Relaxed structures: YMoN3

In YMoN3, every Y atom was replaced by Sc, La or Lu. Each began in the structure of YMoN3, and the atoms and the lattice relaxed within its symmetry.

ScMoN3 (Ama2), relaxed in HSE06:
{"group": "Ama2", "cell": {"a": 3.579, "b": 14.287, "c": 5.071}, "sites": [["Mo", "4b", 0.25, 0.4081, 0.0532], ["N", "4b", 0.25, 0.0578, 0.6695], ["N", "4b", 0.25, 0.2952, 0.2278], ["N", "4b", 0.25, 0.3869, 0.7122], ["Sc", "4b", 0.25, 0.17, 0.9965]]}

LaMoN3 (Ama2), relaxed in HSE06:
{"group": "Ama2", "cell": {"a": 3.944, "b": 14.25, "c": 5.731}, "sites": [["La", "4b", 0.25, 0.1745, 0.9919], ["Mo", "4b", 0.25, 0.4127, 0.0455], ["N", "4b", 0.25, 0.0562, 0.6097], ["N", "4b", 0.25, 0.3141, 0.2458], ["N", "4b", 0.25, 0.3603, 0.7663]]}

LuMoN3 (Ama2), relaxed in HSE06 (doubtful: two programs disagree under PBEsol):
{"group": "Ama2", "cell": {"a": 3.677, "b": 14.387, "c": 5.297}, "sites": [["Lu", "4b", 0.25, 0.168, 0.0003], ["Mo", "4b", 0.25, 0.4107, 0.0515], ["N", "4b", 0.25, 0.0551, 0.6532], ["N", "4b", 0.25, 0.3007, 0.2285], ["N", "4b", 0.25, 0.3869, 0.7257]]}

LaMoN3 (Ama2), held on the lattice of YMoN3, relaxed in HSE06:
{"group": "Ama2", "cell": {"a": 3.731, "b": 14.382, "c": 5.393}, "sites": [["La", "4b", 0.25, 0.1636, 0.0078], ["Mo", "4b", 0.25, 0.416, 0.0499], ["N", "4b", 0.25, 0.0542, 0.644], ["N", "4b", 0.25, 0.3084, 0.2252], ["N", "4b", 0.25, 0.3938, 0.7323]]}
